Relaxed structures: TaMoS2Se2

Biaxial strain was applied to TaMoS2Se2 in the (0001) plane. Positive strain is tensile. Indices refer to the conventional cell of the ordered crystal (P-6m2). The atoms and the rest of the lattice relaxed, so that the only stress is the imposed one.

TaMoS2Se2 (P-6m2), -2.4% biaxial strain in the (0001) plane, relaxed in PBE+D3(BJ):
{"group": "P-6m2", "cell": {"a": 3.211, "c": 12.408}, "sites": [["Mo", "1b", 0, 0, 0.5], ["S", "2g", 0, 0, 0.1287], ["Se", "2h", "1/3", "2/3", 0.3631], ["Ta", "1c", "1/3", "2/3", 0]]}

TaMoS2Se2 (P-6m2), -1.2% biaxial strain in the (0001) plane, relaxed in PBE+D3(BJ):
{"group": "P-6m2", "cell": {"a": 3.25, "c": 12.353}, "sites": [["Mo", "1b", 0, 0, 0.5], ["S", "2g", 0, 0, 0.1282], ["Se", "2h", "1/3", "2/3", 0.3638], ["Ta", "1c", "1/3", "2/3", 0]]}

TaMoS2Se2 (P-6m2), +1.2% biaxial strain in the (0001) plane, relaxed in PBE+D3(BJ):
{"group": "P-6m2", "cell": {"a": 3.329, "c": 12.268}, "sites": [["Mo", "1b", 0, 0, 0.5], ["S", "2g", 0, 0, 0.1269], ["Se", "2h", "1/3", "2/3", 0.3653], ["Ta", "1c", "1/3", "2/3", 0]]}

TaMoS2Se2 (P-6m2), +2.4% biaxial strain in the (0001) plane, relaxed in PBE+D3(BJ):
{"group": "P-6m2", "cell": {"a": 3.369, "c": 12.215}, "sites": [["Mo", "1b", 0, 0, 0.5], ["S", "2g", 0, 0, 0.1264], ["Se", "2h", "1/3", "2/3", 0.3658], ["Ta", "1c", "1/3", "2/3", 0]]}

TaMoS2Se2 (P-6m2), +2.4% biaxial strain in the (0001) plane, other dimensions held, relaxed in PBE+D3(BJ):
{"group": "P-6m2", "cell": {"a": 3.369, "c": 12.313}, "sites": [["Mo", "1b", 0, 0, 0.5], ["S", "2g", 0, 0, 0.1255], ["Se", "2h", "1/3", "2/3", 0.3667], ["Ta", "1c", "1/3", "2/3", 0]]}
